Relaxed structures: In2ClI

In In2ClI, every In atom was replaced by Na or Cu. Each began in the structure of In2ClI, and the atoms and the lattice relaxed within its symmetry.

Na2ClI (Amm2), held on the lattice of In2ClI, relaxed in rev-vdW-DF2 (VASP):
{"group": "Amm2", "cell": {"a": 4.687, "b": 4.677, "c": 12.299}, "sites": [["Cl", "2b", 0.5, 0, 0.8621], ["I", "2a", 0, 0, 0.1175], ["Na", "2a", 0, 0, 0.3713], ["Na", "2b", 0.5, 0, 0.6491]]}
